Relaxed structures: Nb3Sn

The amount of Sb in Nb3Sn was varied, by putting it in place of one Sn atom in cells of 32 and 16 atoms. In each cell the atoms and the lattice relaxed.

Sb substituting for Sn in Nb3Sn (Pm-3n), 12.5% Sb, relaxed in PBE (VASP):
{"group": "Im-3", "cell": {"a": 10.624}, "sites": [["Nb", "24g", 0, 0.2491, 0.1243], ["Nb", "24g", 0, 0.2503, 0.3762], ["Sb", "2a", 0, 0, 0], ["Sn", "6b", 0, 0, 0.5], ["Sn", "8c", 0.25, 0.25, 0.25]]}

Sb substituting for Sn in Nb3Sn (Pm-3n), 25% Sb, relaxed in PBE (VASP):
{"group": "Fm-3", "cell": {"a": 10.62}, "sites": [["Nb", "48h", 0, 0.2491, 0.1237], ["Sb", "4a", 0, 0, 0], ["Sn", "4b", 0, 0, 0.5], ["Sn", "8c", 0.25, 0.25, 0.25]]}

Sb substituting for Sn in Nb3Sn (Pm-3n), 25% Sb, relaxed in PBEsol (GPAW):
{"group": "Fm-3", "cell": {"a": 10.494}, "sites": [["Nb", "48h", 0, 0.2494, 0.1242], ["Sb", "4a", 0, 0, 0], ["Sn", "4b", 0, 0, 0.5], ["Sn", "8c", 0.25, 0.25, 0.25]]}

Sb substituting for Sn in Nb3Sn (Pm-3n), 25% Sb, relaxed in r2SCAN (VASP):
{"group": "Fm-3", "cell": {"a": 10.594}, "sites": [["Nb", "48h", 0, 0.2489, 0.1237], ["Sb", "4a", 0, 0, 0], ["Sn", "4b", 0, 0, 0.5], ["Sn", "8c", 0.25, 0.25, 0.25]]}
